Relaxed structures: Ag2Nb2SeS5

In Ag2Nb2SeS5, every Ag atom was replaced by Li, Na, Cu or Au. Each began in the structure of Ag2Nb2SeS5, and the atoms and the lattice relaxed within its symmetry.

Ag2Nb2SeS5 (Cm), relaxed in PBEsol (VASP):
{"group": "Cm", "cell": {"a": 13.894, "b": 3.356, "c": 7.796, "beta": 90.3}, "sites": [["Ag", "2a", 0.0048, 0, 0.007], ["Ag", "2a", 0.4906, 0.5, 0.5172], ["Nb", "2a", 0.2391, 0.5, 0.7505], ["Nb", "2a", 0.2661, 0, 0.2407], ["S", "2a", 0.1022, 0, 0.7536], ["S", "2a", 0.1752, 0.5, 0.0634], ["S", "2a", 0.3253, 0, 0.5629], ["S", "2a", 0.3327, 0, 0.9261], ["S", "2a", 0.401, 0.5, 0.2507], ["Se", "2a", 0.163, 0.5, 0.4279]]}

Li2Nb2SeS5 (Cm), relaxed in PBEsol (VASP):
{"group": "Cm", "cell": {"a": 12.898, "b": 3.372, "c": 7.859, "beta": 91.01}, "sites": [["Li", "2a", 0.0106, 0, 0.0083], ["Li", "2a", 0.4746, 0.5, 0.5305], ["Nb", "2a", 0.2424, 0.5, 0.749], ["Nb", "2a", 0.2659, 0, 0.2403], ["S", "2a", 0.1003, 0, 0.7479], ["S", "2a", 0.1681, 0.5, 0.06], ["S", "2a", 0.3326, 0, 0.5616], ["S", "2a", 0.3423, 0, 0.927], ["S", "2a", 0.4074, 0.5, 0.2513], ["Se", "2a", 0.1557, 0.5, 0.424]]}

Na2Nb2SeS5 (Cm), unstable to distortion according to a learned potential, relaxed in PBEsol (VASP):
{"group": "Cm", "cell": {"a": 14.656, "b": 3.396, "c": 7.886, "beta": 90.51}, "sites": [["Na", "2a", 0.0208, 0, 0.0309], ["Na", "2a", 0.4762, 0.5, 0.538], ["Nb", "2a", 0.2415, 0.5, 0.7451], ["Nb", "2a", 0.2635, 0, 0.2369], ["S", "2a", 0.1172, 0, 0.746], ["S", "2a", 0.179, 0.5, 0.0579], ["S", "2a", 0.3208, 0, 0.5589], ["S", "2a", 0.3298, 0, 0.9202], ["S", "2a", 0.3861, 0.5, 0.2458], ["Se", "2a", 0.165, 0.5, 0.4204]]}

Cu2Nb2SeS5 (Cm), relaxed in PBEsol (VASP):
{"group": "Cm", "cell": {"a": 12.428, "b": 3.387, "c": 7.74, "beta": 90.18}, "sites": [["Cu", "2a", 0.0362, 0, 0.0389], ["Cu", "2a", 0.4633, 0.5, 0.5417], ["Nb", "2a", 0.2393, 0.5, 0.7425], ["Nb", "2a", 0.2661, 0, 0.2332], ["S", "2a", 0.0855, 0, 0.7527], ["S", "2a", 0.1664, 0.5, 0.0505], ["S", "2a", 0.3332, 0, 0.5496], ["S", "2a", 0.3434, 0, 0.9188], ["S", "2a", 0.4168, 0.5, 0.2506], ["Se", "2a", 0.1498, 0.5, 0.4216]]}

Au2Nb2SeS5 (Cm), relaxed in PBEsol (VASP):
{"group": "Cm", "cell": {"a": 14.102, "b": 3.354, "c": 7.698, "beta": 90.32}, "sites": [["Au", "2a", 0.0027, 0, 0.0063], ["Au", "2a", 0.4962, 0.5, 0.5094], ["Nb", "2a", 0.2358, 0.5, 0.7518], ["Nb", "2a", 0.2687, 0, 0.2415], ["S", "2a", 0.0963, 0, 0.7553], ["S", "2a", 0.178, 0.5, 0.0668], ["S", "2a", 0.3219, 0, 0.5668], ["S", "2a", 0.3293, 0, 0.9243], ["S", "2a", 0.4054, 0.5, 0.2518], ["Se", "2a", 0.1657, 0.5, 0.4259]]}

Na2Nb2SeS5 (Cm), held on the lattice of Ag2Nb2SeS5, relaxed in r2SCAN (VASP):
{"group": "Cm", "cell": {"a": 14.088, "b": 3.418, "c": 7.881, "beta": 90.32}, "sites": [["Na", "2a", 0.0079, 0, 0.0112], ["Na", "2a", 0.4845, 0.5, 0.5268], ["Nb", "2a", 0.2441, 0.5, 0.7485], ["Nb", "2a", 0.2616, 0, 0.2405], ["S", "2a", 0.1166, 0, 0.7505], ["S", "2a", 0.1739, 0.5, 0.0616], ["S", "2a", 0.3266, 0, 0.5623], ["S", "2a", 0.3361, 0, 0.9237], ["S", "2a", 0.3879, 0.5, 0.2503], ["Se", "2a", 0.1608, 0.5, 0.4246]]}

Na2Nb2SeS5 (Cm), held on the lattice of Ag2Nb2SeS5, relaxed in PBEsol (VASP):
{"group": "Cm", "cell": {"a": 13.894, "b": 3.356, "c": 7.796, "beta": 90.3}, "sites": [["Na", "2a", 0.0092, 0, 0.0124], ["Na", "2a", 0.4831, 0.5, 0.5302], ["Nb", "2a", 0.2451, 0.5, 0.7484], ["Nb", "2a", 0.2616, 0, 0.2397], ["S", "2a", 0.1168, 0, 0.7497], ["S", "2a", 0.1727, 0.5, 0.0598], ["S", "2a", 0.326, 0, 0.5588], ["S", "2a", 0.3378, 0, 0.9247], ["S", "2a", 0.3888, 0.5, 0.2508], ["Se", "2a", 0.1589, 0.5, 0.4254]]}
